Crystal record: Ti12Al3CdP2 (P-6)

This crystal was built from Ti6Ga2P (P-62m) by replacing Ga by Cd, then replacing 75% of the Cd by Al in an ordered pattern.

We optimised the atoms and lattice with plane-wave r2SCAN in VASP, keeping the symmetry. For comparison we relaxed it with PBEsol (GPAW) and the machine-learned potential PET-OMat-S.

Computing times, on virtual CPUs of a shared Intel Xeon server
Method | k-points | One run
r2SCAN (VASP) | 5×5×5 | not given
PBEsol (GPAW) | 5×5×5 | 3.6 min on 8 CPUs
rMS-RPBEl (VASP) | 5×5×5 | not given
PET-OMat-S | n/a | under 1 s on 1 CPU
One run is the wall time to compute the 18-atom cell from scratch, at fixed geometry with those k-points, plus any analysis of its bands, orbitals and charges, which differs between methods.

The formation energy's elemental references include orthorhombic P. The density of states is a broadened average over interpolated bands, and can be 20% or more from the value at the Fermi level itself.

Property | r2SCAN | PBEsol | PET-OMat-S
Formation energy (eV/atom) | −0.538 | −0.518 | −0.489
Volume per atom (Å³) | 16.47 | 16.09 | 16.67
Bulk modulus (GPa) | n/a | n/a | 118
Density of states within 0.4 eV of E_F (states/eV per atom) | 0.91 | 1.06 | n/a

It has no band gap in r2SCAN, and the states at the Fermi level are mainly Ti d.

At 0 K, PET-OMat-S finds no imaginary vibration in a supercell of 36 atoms. Its r2SCAN energy of mixing from Ti6Cd2P and Ti6Al2P in the P-62m structure is +5 meV/atom.

{"space_group": "P-6 (No. 174)", "abc_angstrom": [7.222, 7.222, 6.562], "angles": [90, 90, 120], "sites": [["P", "2g", 0, 0, 0.2466], ["Ti", "3j", 0.2591, 0.0004, 0], ["Ti", "3k", 0.0039, 0.2535, 0.5], ["Ti", "6l", 0.0054, 0.6197, 0.2436], ["Al", "1c", 0.3333, 0.6667, 0], ["Al", "1d", 0.3333, 0.6667, 0.5], ["Al", "1e", 0.6667, 0.3333, 0], ["Cd", "1f", 0.6667, 0.3333, 0.5]]}